Relaxed structures: Zn6S3SeTe2

In Zn6S3SeTe2, every Zn atom was replaced by Mg, Cu or Cd. Each began in the structure of Zn6S3SeTe2, and the atoms and the lattice relaxed within its symmetry.

Zn6S3SeTe2 (P3m1), relaxed in PBE (VASP):
{"group": "P3m1", "cell": {"a": 4.064, "c": 19.941}, "sites": [["S", "1b", "1/3", "2/3", 0.0245], ["S", "1b", "1/3", "2/3", 0.7179], ["S", "1c", "2/3", "1/3", 0.8709], ["Se", "1a", 0, 0, 0.5589], ["Te", "1a", 0, 0, 0.1967], ["Te", "1c", "2/3", "1/3", 0.3833], ["Zn", "1a", 0, 0, 0.3289], ["Zn", "1a", 0, 0, 0.6837], ["Zn", "1b", "1/3", "2/3", 0.1421], ["Zn", "1b", "1/3", "2/3", 0.8365], ["Zn", "1c", "2/3", "1/3", 0.5171], ["Zn", "1c", "2/3", "1/3", 0.9895]]}

Mg6S3SeTe2 (P3m1), relaxed in PBE (VASP):
{"group": "P3m1", "cell": {"a": 4.247, "c": 20.86}, "sites": [["Mg", "1a", 0, 0, 0.3295], ["Mg", "1a", 0, 0, 0.6861], ["Mg", "1b", "1/3", "2/3", 0.138], ["Mg", "1b", "1/3", "2/3", 0.8376], ["Mg", "1c", "2/3", "1/3", 0.5209], ["Mg", "1c", "2/3", "1/3", 0.9867], ["S", "1b", "1/3", "2/3", 0.0199], ["S", "1b", "1/3", "2/3", 0.7193], ["S", "1c", "2/3", "1/3", 0.8694], ["Se", "1a", 0, 0, 0.5616], ["Te", "1a", 0, 0, 0.195], ["Te", "1c", "2/3", "1/3", 0.386]]}

Cd6S3SeTe2 (P3m1), relaxed in PBE (VASP):
{"group": "P3m1", "cell": {"a": 4.388, "c": 21.571}, "sites": [["Cd", "1a", 0, 0, 0.329], ["Cd", "1a", 0, 0, 0.6835], ["Cd", "1b", "1/3", "2/3", 0.1425], ["Cd", "1b", "1/3", "2/3", 0.8367], ["Cd", "1c", "2/3", "1/3", 0.517], ["Cd", "1c", "2/3", "1/3", 0.9896], ["S", "1b", "1/3", "2/3", 0.0239], ["S", "1b", "1/3", "2/3", 0.7172], ["S", "1c", "2/3", "1/3", 0.8704], ["Se", "1a", 0, 0, 0.5585], ["Te", "1a", 0, 0, 0.1976], ["Te", "1c", "2/3", "1/3", 0.384]]}
